Relaxed structures: MnGaAl3

In MnGaAl3, the spins of the Mn atoms were started parallel, alternating in sign from one plane of Mn to the next, or absent. Indices refer to the conventional cell of the ordered crystal (Imma). The atoms, the lattice and the sizes of the moments relaxed in each state.

MnGaAl3 (Imma), spins ferromagnetic, unstable to distortion according to a learned potential, relaxed in PBEsol (VASP):
{"group": "Imma", "cell": {"a": 4.885, "b": 9.639, "c": 6.441}, "sites": [["Al", "4d", 0.25, 0.25, 0.75], ["Al", "8h", 0, 0.1171, 0.3991], ["Ga", "4a", 0, 0, 0], ["Mn", "4e", 0, 0.25, 0.0787]]}

MnGaAl3 (Imma), spins ferromagnetic, unstable to distortion according to a learned potential, relaxed in SOGGA (VASP):
{"group": "Imma", "cell": {"a": 4.865, "b": 9.625, "c": 6.43}, "sites": [["Al", "4d", 0.25, 0.25, 0.75], ["Al", "8h", 0, 0.1169, 0.3989], ["Ga", "4a", 0, 0, 0], ["Mn", "4e", 0, 0.25, 0.0794]]}

MnGaAl3 (Imma), spins ferromagnetic, unstable to distortion according to a learned potential, relaxed in r2SCAN (GPAW) (doubtful):
{"group": "Imma", "cell": {"a": 4.944, "b": 9.726, "c": 6.542}, "sites": [["Al", "4d", 0.25, 0.25, 0.75], ["Al", "8h", 0, 0.1178, 0.4045], ["Ga", "4a", 0, 0, 0], ["Mn", "4e", 0, 0.25, 0.078]]}

MnGaAl3 (Imma), spins alternating (110) planes, relaxed in PBEsol (VASP):
{"group": "Imma", "cell": {"a": 4.875, "b": 9.644, "c": 6.431}, "sites": [["Al", "4d", 0.25, 0.25, 0.75], ["Al", "8h", 0, 0.1171, 0.1014], ["Ga", "4b", 0, 0, 0.5], ["Mn", "4e", 0, 0.25, 0.4209]]}

MnGaAl3 (Imma), spins alternating (110) planes, relaxed in SOGGA (VASP):
{"group": "Imma", "cell": {"a": 4.855, "b": 9.63, "c": 6.422}, "sites": [["Al", "4c", 0.25, 0.25, 0.25], ["Al", "8h", 0, 0.1169, 0.6016], ["Ga", "4a", 0, 0, 0], ["Mn", "4e", 0, 0.25, 0.9203]]}

MnGaAl3 (Imma), spins alternating (110) planes, relaxed in r2SCAN (GPAW):
{"group": "Imma", "cell": {"a": 4.979, "b": 9.689, "c": 6.553}, "sites": [["Al", "4c", 0.25, 0.25, 0.25], ["Al", "8h", 0, 0.1183, 0.9064], ["Ga", "4b", 0, 0, 0.5], ["Mn", "4e", 0, 0.25, 0.5771]]}

MnGaAl3 (Imma), no spin, relaxed in PBEsol (VASP):
{"group": "Imma", "cell": {"a": 4.876, "b": 9.642, "c": 6.432}, "sites": [["Al", "4d", 0.25, 0.25, 0.75], ["Al", "8h", 0, 0.1171, 0.3985], ["Ga", "4a", 0, 0, 0], ["Mn", "4e", 0, 0.25, 0.0791]]}

MnGaAl3 (Imma), no spin, relaxed in SOGGA (VASP):
{"group": "Imma", "cell": {"a": 4.855, "b": 9.628, "c": 6.423}, "sites": [["Al", "4d", 0.25, 0.25, 0.75], ["Al", "8h", 0, 0.1169, 0.3984], ["Ga", "4a", 0, 0, 0], ["Mn", "4e", 0, 0.25, 0.0797]]}

MnGaAl3 (Imma), no spin, relaxed in r2SCAN (GPAW):
{"group": "Imma", "cell": {"a": 4.887, "b": 9.68, "c": 6.448}, "sites": [["Al", "4d", 0.25, 0.25, 0.75], ["Al", "8h", 0, 0.1181, 0.401], ["Ga", "4a", 0, 0, 0], ["Mn", "4e", 0, 0.25, 0.0808]]}
